Magnetic moments of HgCoAlO4 (Imma)

The starting structure is that of ZnFeGaO4 (Imma), with Fe replaced by Co, Ga replaced by Al, and Zn replaced by Hg.

Method
VASP relaxed the atoms and the lattice in PBE+U, with PBE PAW potentials (O, Al, Co, Hg), a 520 eV cutoff, Gaussian smearing of 0.05 eV, U = 3.32 eV on Co d and 5×5×5 k-points along the computed cell's own vectors. r2SCAN was run once at that geometry, with no U, from the same starting spins. The spins are collinear and spin–orbit coupling is left out, so no moment has an orbital part. An atom's moment is the part within a sphere round it, so the atoms' moments needn't add up to the cell's.

Computing times, on virtual CPUs of a shared Intel Xeon server
Method | k-points | Work | Runs | Total CPU time
PBE+U (VASP) | 5×5×5 | 1 cell of 14 atoms, relaxed | 17 | 8.2 h
r2SCAN (VASP) | 5×5×5 | 1 cell of 14 atoms, fixed geometry | 1 | 21 min
A total includes any relaxation, mostly from another method's geometry, and further runs for band edges, spin states, other properties or references, whose cells and meshes can differ.

The PBE+U formation energy is against the pure elements, each relaxed by the same method but with no U on Co. It includes the fitted corrections of Wang et al. (2021) that the Materials Project uses: −0.687 eV for each O and −1.638 eV for each Co. In a test on known compounds, such values lay typically 0.05 eV per atom from measured enthalpies, and over 0.18 in one case of ten. It doesn't show whether the crystal is stable against other compounds.

Structure
The crystal is orthorhombic, Imma (No. 74), with a = 5.985 Å, b = 6.116 Å, c = 8.505 Å. These and the sites are of the conventional cell, and the computed one has 14 atoms.

Element | Site | Position | Spin moment in PBE+U (μB) | Spin moment in r2SCAN (μB)
O | 8i | 0.2940, 1/4, 0.0237 | 0.00 | 0.00
O | 8h | 0, 0.0486, 0.2703 | 0.00 | 0.00
Al | 4c | 1/4, 1/4, 1/4 | 0.00 | 0.00
Co | 4b | 0, 0, 1/2 | 0.00 | 0.00
Hg | 4e | 0, 3/4, 0.1327 | 0.00 | 0.00

Results
Property | Method and value
Net spin moment of the 14-atom cell | PBE+U gives 0.00 μB, r2SCAN gives 0.01 μB
Formation energy | PBE+U gives −1.811 eV/atom
Volume | PBE+U gives 11.12 Å³ per atom

In PBE+U the state given has no atom with a moment of 0.1 μB or more, and a gap at the computed k-points. Its spins started with sizes of 0.6 μB on Co. The crystal was first relaxed from a start with parallel spins, and two other patterns of signs were then tried at that geometry. Both ended with much the same moments as the first. An order that wasn't tried may lie lower. The same was done from high starting moments on Co, which ended 35 meV per atom higher, with up to 3.0 μB on Co. The relaxation kept the symmetry of the atoms and their starting spins. Any distortions of under 0.02 Å were then averaged out.